Relaxed structures: Ag2VPO6

In Ag2VPO6, one V atom in 4 was replaced by Hf or Ta. All runs used one cell of 40 atoms, in which the atoms and the lattice relaxed.

Ag2VPO6 (C2/m), relaxed in PBEsol:
{"group": "C2/m", "cell": {"a": 12.575, "b": 6.242, "c": 6.235, "beta": 92.29}, "sites": [["Ag", "8j", 0.1407, 0.2449, 0.882], ["O", "4i", 0.0161, 0.5, 0.7067], ["O", "4i", 0.0977, 0, 0.12], ["O", "4i", 0.187, 0.5, 0.2018], ["O", "4i", 0.225, 0.5, 0.6697], ["O", "8j", 0.1168, 0.1985, 0.4745], ["P", "4i", 0.1514, 0, 0.3458], ["V", "4i", 0.1084, 0.5, 0.4059]]}

Hf substituting for V in Ag2VPO6 (C2/m), 1 in 4, spin-polarized, relaxed in PBEsol:
40
Lattice="6.4066 -3.17 0.1299 -0.0942 -6.3384 -6.1728 -0.0822 6.3649 -6.2016" pbc="T T T"
O 4.937 -2.908 -11.507
O 2.811 -3.168 -10.172
P 4.364 -3.046 -10.086
V 4.856 0.03 -9.742
O 4.931 -4.285 -9.38
O 4.725 -1.813 -9.219
O 1.295 1.252 -9.056
O 1.431 -1.238 -9.009
V 1.387 -3.15 -8.728
P 1.846 0.045 -8.254
O 3.399 0.123 -8.166
O 6.164 -6.32 -7.978
O 6.12 0.06 -7.85
O 2.311 -3.184 -7.389
O 2.307 3.149 -7.425
Ag 4.769 1.751 -6.857
O 1.233 0.065 -6.828
Ag 4.268 -1.449 -6.674
Ag 5.433 -4.864 -6.649
Ag 0.903 4.672 -5.658
O 4.864 -3.214 -5.451
Ag 1.747 -4.829 -5.403
Ag 1.567 -1.634 -5.408
Ag 2.017 1.527 -5.305
O 3.738 0.188 -5.152
O 3.946 -6.338 -4.834
O 0.388 3.01 -4.509
O 0.104 -3.197 -4.331
O 2.756 -3.28 -4.074
P 4.314 -3.243 -4.007
Hf 4.976 0.02 -3.616
O 4.758 -1.99 -3.251
O 4.872 -4.442 -3.204
O 1.467 -1.277 -2.886
O 1.477 1.235 -2.874
V 1.333 -3.204 -2.478
P 1.924 -0.02 -2.1
O 3.478 -0.003 -1.985
O 1.298 -0.011 -0.689
Ag 4.183 -1.551 -0.538

Hf substituting for V in Ag2VPO6 (C2/m), 1 in 4, spin-polarized, relaxed in HSE06:
40
Lattice="6.3402 -3.0525 0.2117 -0.3141 -6.4032 -6.4846 -0.0518 6.3393 -6.425" pbc="T T T"
O 4.512 -2.982 -11.957
P 4.099 -3.047 -10.492
O 2.542 -3.109 -10.413
V 4.692 0.04 -10.129
O 4.663 -4.305 -9.839
O 4.606 -1.836 -9.699
O 1.308 1.244 -9.355
O 1.298 -1.225 -9.152
V 1.291 -3.102 -8.945
O 5.946 -6.253 -8.483
P 1.803 0.073 -8.48
O 3.339 0.059 -8.442
O 6.074 0.138 -8.197
O 2.259 3.165 -7.765
O 2.002 -3.244 -7.544
Ag 5.094 -4.764 -7.087
O 1.207 0.175 -7.072
Ag 4.451 1.787 -7.117
Ag 4.018 -7.797 -7.006
Ag 4.727 -1.329 -6.861
Ag 0.79 4.629 -6.004
O 4.686 -3.261 -5.598
Ag 1.493 -1.573 -5.594
Ag 1.409 -5.063 -5.41
O 3.534 0.298 -5.169
Ag 1.781 1.43 -5.232
O 0.179 2.816 -5.075
O 3.732 -6.296 -4.945
O -0.075 -3.228 -4.584
O 2.618 -3.2 -4.198
P 4.169 -3.225 -4.166
Hf 4.89 0.039 -3.767
O 4.682 -1.98 -3.454
O 4.651 -4.421 -3.327
O 1.416 -1.197 -2.939
O 1.55 1.309 -2.917
V 1.329 -3.154 -2.6
P 1.924 0.023 -2.146
O 3.471 -0.009 -2.059
O 1.328 0.047 -0.743

Ta substituting for V in Ag2VPO6 (C2/m), 1 in 4, relaxed in PBEsol:
40
Lattice="6.3407 -3.1423 0.16 -0.1405 -6.3229 -6.269 -0.1223 6.2855 -6.2323" pbc="T T T"
Ag 1.545 -1.595 -11.756
O 4.872 -3.12 -11.608
O 2.676 -3.127 -10.337
P 4.222 -3.108 -10.218
V 4.764 -0.017 -9.816
O 4.67 -4.36 -9.415
O 4.689 -1.89 -9.389
O 1.284 -1.271 -9.163
O 1.265 1.218 -9.135
V 1.223 -3.162 -8.804
P 1.747 -0.032 -8.349
O 3.303 -0.023 -8.254
O 5.974 -6.338 -7.989
O 5.971 -0.005 -7.889
O 2.208 -3.19 -7.494
O 2.206 3.109 -7.44
Ag 4.323 -4.736 -6.854
Ag 4.395 -1.602 -6.854
O 1.121 -0.056 -6.949
Ag 4.386 1.641 -6.874
Ag 1.59 -4.769 -5.451
Ag 1.709 -1.594 -5.478
Ag 1.712 1.528 -5.484
O 4.935 -3.215 -5.392
O 3.814 0.044 -5.035
O 3.911 -6.311 -4.902
O 0.121 -3.151 -4.376
O 0.266 3.129 -4.434
O 2.741 -3.198 -4.105
P 4.295 -3.218 -3.999
Ta 4.895 -0.001 -3.581
O 4.769 -4.428 -3.163
O 4.756 -1.967 -3.204
O 1.425 -1.259 -2.888
O 1.454 1.238 -2.919
V 1.298 -3.174 -2.49
P 1.858 -0.005 -2.1
O 3.431 -0.015 -1.963
O 1.24 0.02 -0.695
Ag 4.496 -1.585 -0.58
